Crystal record: Ni12Zn3Ge (Im-3m)

Ni12Zn3Ge was built from Ni3Ge (Pm-3m) by replacing 75% of the Ge by Zn in an ordered pattern.

VASP relaxed the cell in PBEsol, with PBE PAW potentials (Ni, Zn, Ge_d), a 500 eV cutoff, Gaussian smearing of 0.1 eV. That geometry also served for r2SCAN (VASP). A copy was also relaxed with the machine-learned potential MACE-MPA-0.

Computing times, on virtual CPUs of a shared Intel Xeon server
Method | k-points | One run
PBEsol (VASP) | 7×7×7 | 3.9 min on 4 CPUs
r2SCAN (VASP) | 7×7×7 | 3.8 min on 16 CPUs
MACE-MPA-0 | n/a | under 1 s on 1 CPU
One run is the wall time to compute the 16-atom cell from scratch, at fixed geometry with those k-points, plus any analysis of its bands, orbitals and charges, which differs between methods.

The density of states is a broadened average over interpolated bands, and can be 20% or more from the value at the Fermi level itself. The spins were started parallel, and another order may lie lower.

The crystal is cubic, Im-3m (No. 229), with a = 7.048 Å. Its sites are Ni 24h (0, 0.249, 0.249); Zn 6b (0, 0, 1/2); Ge 2a (0, 0, 0).

Property | PBEsol | MACE-MPA-0 | r2SCAN
Formation energy (eV/atom) | −0.175 | −0.157 | n/a
Spin moment per atom (μB) | 0.26 | n/a | 0.29
Volume per atom (Å³) | 10.94 | 11.43 | n/a
Bulk modulus (GPa) | n/a | 164 | n/a
Density of states within 0.4 eV of E_F (states/eV per atom) | 1.14 | n/a | 0.78

It has no band gap in PBEsol, and the states at the Fermi level are mainly Ni d.

At 0 K, MACE-MPA-0 finds no imaginary vibration at the zone centre.